Relaxed structures: Ba6PdN

In Ba6PdN, one N atom in 4 was replaced by C, S or As. All runs used one cell of 32 atoms, in which the atoms and the lattice relaxed.

Ba6PdN (R-3), relaxed in r2SCAN:
{"group": "R-3", "cell": {"a": 7.557, "c": 21.619}, "sites": [["Ba", "18f", 0.0138, 0.7083, 0.5774], ["N", "3b", 0, 0, 0.5], ["Pd", "3a", 0, 0, 0]]}

Ba6PdN (R-3), relaxed in PBEsol:
{"group": "R-3", "cell": {"a": 7.375, "c": 21.056}, "sites": [["Ba", "18f", 0.0089, 0.3058, 0.5777], ["N", "3b", 0, 0, 0.5], ["Pd", "3a", 0, 0, 0]]}

Ba6PdN (R-3), relaxed in HSEsol:
{"group": "R-3", "cell": {"a": 7.474, "c": 21.347}, "sites": [["Ba", "18f", 0.0126, 0.3049, 0.5772], ["N", "3b", 0, 0, 0.5], ["Pd", "3a", 0, 0, 0]]}

Ba6PdN (R-3), relaxed in HSE06:
{"group": "R-3", "cell": {"a": 7.608, "c": 21.68}, "sites": [["Ba", "18f", 0.0138, 0.3048, 0.577], ["N", "3b", 0, 0, 0.5], ["Pd", "3a", 0, 0, 0]]}

C substituting for N in Ba6PdN (R-3), 1 in 4, relaxed in r2SCAN:
{"group": "R-3", "cell": {"a": 15.175, "c": 21.679}, "sites": [["Ba", "18f", 0.0037, 0.1549, 0.4212], ["Ba", "18f", 0.0086, 0.653, 0.423], ["Ba", "18f", 0.0127, 0.1883, 0.7573], ["Ba", "18f", 0.0222, 0.8418, 0.9114], ["C", "3b", 0, 0, 0.5], ["N", "9d", 0, 0.5, 0.5], ["Pd", "3a", 0, 0, 0], ["Pd", "9e", 0, 0.5, 0]]}

C substituting for N in Ba6PdN (R-3), 1 in 4, relaxed in PBEsol:
{"group": "R-3", "cell": {"a": 14.805, "c": 21.096}, "sites": [["Ba", "18f", 0.0019, 0.1555, 0.4208], ["Ba", "18f", 0.0058, 0.6527, 0.4228], ["Ba", "18f", 0.0125, 0.1853, 0.7568], ["Ba", "18f", 0.0192, 0.8388, 0.9118], ["C", "3b", 0, 0, 0.5], ["N", "9d", 0, 0.5, 0.5], ["Pd", "3a", 0, 0, 0], ["Pd", "9e", 0, 0.5, 0]]}

C substituting for N in Ba6PdN (R-3), 1 in 4, relaxed in HSEsol:
{"group": "R-3", "cell": {"a": 15.011, "c": 21.406}, "sites": [["Ba", "18f", 0.0036, 0.1548, 0.4214], ["Ba", "18f", 0.0078, 0.6524, 0.423], ["Ba", "18f", 0.0133, 0.1881, 0.7575], ["Ba", "18f", 0.0216, 0.841, 0.9113], ["C", "3b", 0, 0, 0.5], ["N", "9d", 0, 0.5, 0.5], ["Pd", "3a", 0, 0, 0], ["Pd", "9e", 0, 0.5, 0]]}

C substituting for N in Ba6PdN (R-3), 1 in 4, relaxed in HSE06:
{"group": "R-3", "cell": {"a": 15.281, "c": 21.747}, "sites": [["Ba", "18f", 0.0044, 0.1544, 0.4218], ["Ba", "18f", 0.0084, 0.6523, 0.4232], ["Ba", "18f", 0.0138, 0.189, 0.7576], ["Ba", "18f", 0.0222, 0.8416, 0.9111], ["C", "3b", 0, 0, 0.5], ["N", "9d", 0, 0.5, 0.5], ["Pd", "3a", 0, 0, 0], ["Pd", "9e", 0, 0.5, 0]]}

S substituting for N in Ba6PdN (R-3), 1 in 4, relaxed in r2SCAN:
{"group": "R-3", "cell": {"a": 15.258, "c": 21.963}, "sites": [["Ba", "18f", 0.0004, 0.1638, 0.4115], ["Ba", "18f", 0.0092, 0.657, 0.4277], ["Ba", "18f", 0.0146, 0.1872, 0.7583], ["Ba", "18f", 0.0274, 0.8445, 0.9134], ["N", "9d", 0, 0.5, 0.5], ["Pd", "3a", 0, 0, 0], ["Pd", "9e", 0, 0.5, 0], ["S", "3b", 0, 0, 0.5]]}

S substituting for N in Ba6PdN (R-3), 1 in 4, relaxed in PBEsol:
{"group": "R-3", "cell": {"a": 14.882, "c": 21.402}, "sites": [["Ba", "18f", 0.0021, 0.8368, 0.5889], ["Ba", "18f", 0.0067, 0.6571, 0.4275], ["Ba", "18f", 0.0136, 0.1845, 0.758], ["Ba", "18f", 0.0247, 0.8417, 0.9138], ["N", "9d", 0, 0.5, 0.5], ["Pd", "3a", 0, 0, 0], ["Pd", "9e", 0, 0.5, 0], ["S", "3b", 0, 0, 0.5]]}

S substituting for N in Ba6PdN (R-3), 1 in 4, relaxed in HSEsol:
{"group": "R-3", "cell": {"a": 15.096, "c": 21.686}, "sites": [["Ba", "18f", 0.0012, 0.1642, 0.412], ["Ba", "18f", 0.0081, 0.6559, 0.4274], ["Ba", "18f", 0.0151, 0.187, 0.7581], ["Ba", "18f", 0.0262, 0.8435, 0.913], ["N", "9d", 0, 0.5, 0.5], ["Pd", "3a", 0, 0, 0], ["Pd", "9e", 0, 0.5, 0], ["S", "3b", 0, 0, 0.5]]}

S substituting for N in Ba6PdN (R-3), 1 in 4, relaxed in HSE06:
{"group": "R-3", "cell": {"a": 15.369, "c": 22.018}, "sites": [["Ba", "18f", 0.0023, 0.1644, 0.4124], ["Ba", "18f", 0.0084, 0.6554, 0.4272], ["Ba", "18f", 0.0156, 0.188, 0.7583], ["Ba", "18f", 0.0263, 0.8438, 0.9126], ["N", "9d", 0, 0.5, 0.5], ["Pd", "3a", 0, 0, 0], ["Pd", "9e", 0, 0.5, 0], ["S", "3b", 0, 0, 0.5]]}

As substituting for N in Ba6PdN (R-3), 1 in 4, relaxed in r2SCAN:
{"group": "R-3", "cell": {"a": 15.308, "c": 22.05}, "sites": [["As", "3b", 0, 0, 0.5], ["Ba", "18f", 0.0026, 0.8355, 0.5898], ["Ba", "18f", 0.0081, 0.6859, 0.7621], ["Ba", "18f", 0.0143, 0.1881, 0.7595], ["Ba", "18f", 0.0292, 0.8465, 0.914], ["N", "9d", 0, 0.5, 0.5], ["Pd", "3a", 0, 0, 0], ["Pd", "9e", 0, 0.5, 0]]}

As substituting for N in Ba6PdN (R-3), 1 in 4, relaxed in PBEsol:
{"group": "R-3", "cell": {"a": 14.912, "c": 21.523}, "sites": [["As", "3b", 0, 0, 0.5], ["Ba", "18f", 0.0056, 0.8364, 0.5915], ["Ba", "18f", 0.0072, 0.6827, 0.763], ["Ba", "18f", 0.0127, 0.1848, 0.7596], ["Ba", "18f", 0.0269, 0.8434, 0.9148], ["N", "9d", 0, 0.5, 0.5], ["Pd", "3a", 0, 0, 0], ["Pd", "9e", 0, 0.5, 0]]}

As substituting for N in Ba6PdN (R-3), 1 in 4, relaxed in HSEsol:
{"group": "R-3", "cell": {"a": 15.151, "c": 21.779}, "sites": [["As", "3b", 0, 0, 0.5], ["Ba", "18f", 0.0018, 0.8349, 0.5894], ["Ba", "18f", 0.0093, 0.686, 0.7617], ["Ba", "18f", 0.015, 0.188, 0.7596], ["Ba", "18f", 0.0279, 0.8453, 0.9138], ["N", "9d", 0, 0.5, 0.5], ["Pd", "3a", 0, 0, 0], ["Pd", "9e", 0, 0.5, 0]]}

As substituting for N in Ba6PdN (R-3), 1 in 4, relaxed in HSE06:
{"group": "R-3", "cell": {"a": 15.428, "c": 22.103}, "sites": [["As", "3b", 0, 0, 0.5], ["Ba", "18f", 0.0005, 0.8347, 0.5884], ["Ba", "18f", 0.01, 0.6869, 0.7612], ["Ba", "18f", 0.0158, 0.1892, 0.7597], ["Ba", "18f", 0.0278, 0.8455, 0.9134], ["N", "9d", 0, 0.5, 0.5], ["Pd", "3a", 0, 0, 0], ["Pd", "9e", 0, 0.5, 0]]}
